Triclinic In2Bi3SbTe2 from first principles

In2Bi3SbTe2 was modelled from InSb2Se (P-1) by replacing Se by Te, then replacing 75% of the Sb by Bi in an ordered pattern.

Method
Structure relaxed by PBEsol in our DFT code. Also run on that structure: the hybrid HSE06 (our DFT code). Relaxed separately: the machine-learned potential PET-OMat-S.

Computing times, on virtual CPUs of a shared AMD EPYC server
Method | k-points | One run
PBEsol (our DFT code) | 10×7×5 | 3.6 min on 2 CPUs
r2SCAN-L (VASP) | 10×7×5 | not given
HSE06 (our DFT code) | 10×7×5 | 2.8 min on 16 CPUs
PET-OMat-S | n/a | under 1 s on 1 CPU
One run is the wall time to compute the 8-atom cell from scratch, at fixed geometry with those k-points, plus any analysis of its bands, orbitals and charges, which differs between methods.

The relaxed crystal lies within 0.1 Å of the higher symmetry Cm. In a test of crystals so near a higher symmetry, about one in twenty had stopped over 1 meV per atom short of its minimum. HSE06 tends to make a metal's bands too wide and its moments too large, so a GGA is often nearer to measurement. The density of states is a broadened average over interpolated bands, and can be 20% or more from the value at the Fermi level itself.

Structure
The crystal is triclinic (P1). Its primitive cell in JSON:
{"lattice_angstrom": [[0.0119, -4.3729, -0.0071], [2.6297, -2.2161, 6.2329], [-6.6482, -2.2079, 6.0647]], "species": ["Te", "Te", "In", "In", "Bi", "Bi", "Bi", "Sb"], "fractional": [[0.354, 0.7122, 0.075], [0.643, 0.2927, 0.926], [0.1293, 0.1042, 0.145], [0.8706, 0.9023, 0.8479], [0.8777, 0.3855, 0.3522], [0.1254, 0.6021, 0.6545], [0.6245, 0.8302, 0.4236], [0.3756, 0.1708, 0.5759]]}

Properties
Method | Formation energy (eV/atom) | Volume per atom (Å³) | Bulk modulus (GPa) | Density of states within 0.4 eV of E_F (states/eV per atom)
PBEsol | −0.093 | 31.39 | n/a | 0.34
HSE06 | n/a | n/a | n/a | 0.25
PET-OMat-S | −0.106 | 34.22 | 21 | n/a

It has no band gap in PBEsol. It has none in HSE06 either. r2SCAN in the program VASP has no result, as it relaxes the crystal to another structure.

Stability
At 0 K, PET-OMat-S finds no imaginary vibration in a supercell of 64 atoms. Its PBEsol energy of mixing from InSb2Te and InBi2Te in the P-1 structure is −3 meV/atom.